BaLaNi2P2 (P-3m1)

This crystal was modelled from BaLaNi2As2 (P-3m1) by replacing As by P.

Method
Our DFT code relaxed the cell in r2SCAN, with our DFT code's soft PAW datasets, plane waves to 500 eV, Gaussian smearing of 0.1 eV. A copy was also relaxed with the hybrid HSE06 (our DFT code), PBEsol (our DFT code) and the machine-learned potential SevenNet-l3i5.

Computing times, on virtual CPUs of a shared AMD EPYC server
Method | k-points | One run
r2SCAN (our DFT code) | 10×10×4 | 51 s on 1 CPU
PBEsol (our DFT code) | 10×10×4 | 28 s on 1 CPU
TPSS (VASP) | 10×10×4 | not given
HSE06 (our DFT code) | 8×8×3 | 70 s on 2 CPUs
SevenNet-l3i5 | n/a | under 1 s on 1 CPU
PBEsol+DMFT (w2dynamics) | 12×12×4 | not given
One run is the wall time to compute the 6-atom cell from scratch, at fixed geometry with those k-points, plus any analysis of its bands, orbitals and charges, which differs between methods. DMFT's k-points and times are for primitive cells, which can have fewer atoms, and one run covers its bands and all the iterations of its loop.

The properties listed below are for a state with no moment on Ni. The formation energy's elemental references include orthorhombic P. HSE06 tends to make a metal's bands too wide and its moments too large, so a GGA is often nearer to measurement. The density of states is a broadened average over interpolated bands, and can be 20% or more from the value at the Fermi level itself.

Structure
{"space_group": "P-3m1 (No. 164)", "abc_angstrom": [4, 4, 8.92], "angles": [90, 90, 120], "sites": [["Ni", "2d", 0.3333, 0.6667, 0.2689], ["P", "2d", 0.6667, 0.3333, 0.269], ["Ba", "1a", 0, 0, 0], ["La", "1b", 0, 0, 0.5]]}

Properties
Formation energy (eV/atom): r2SCAN gives −1.086, HSE06 gives −1.081, PBEsol gives −1.031, SevenNet-l3i5 gives −1.022
Volume per atom (Å³): r2SCAN gives 20.60, HSE06 gives 20.45, PBEsol gives 19.87, SevenNet-l3i5 gives 20.80
Bulk modulus (GPa): HSE06 gives 90, PBEsol gives 94, SevenNet-l3i5 gives 95
Density of states at E_F (states/eV per atom): r2SCAN gives 0.37, HSE06 gives 0.25, PBEsol gives 0.41
Shear modulus (GPa): PBEsol gives 45, SevenNet-l3i5 gives 35
Debye temperature from elasticity (K): PBEsol gives 326, SevenNet-l3i5 gives 293
Highest phonon at Γ (cm⁻¹): r2SCAN gives 296, PBEsol gives 318, SevenNet-l3i5 gives 266

It has no band gap in r2SCAN, and the states at the Fermi level are mainly Ni d and P p. It has none in HSE06 either. Dynamical mean-field theory (PBEsol+DMFT in w2dynamics; U = 8.5 eV and J = 0.93 eV on Ni d; a static U of 2 eV on P p; no 4f states) describes the paramagnet at 600 K. Such results depend on U and J, and some true Mott insulators stay metals. The paramagnet is a Fermi liquid. It has a mass enhancement of 1.3 and no large unscreened d moment.

Stability
At 0 K, r2SCAN finds no imaginary vibration at the zone centre.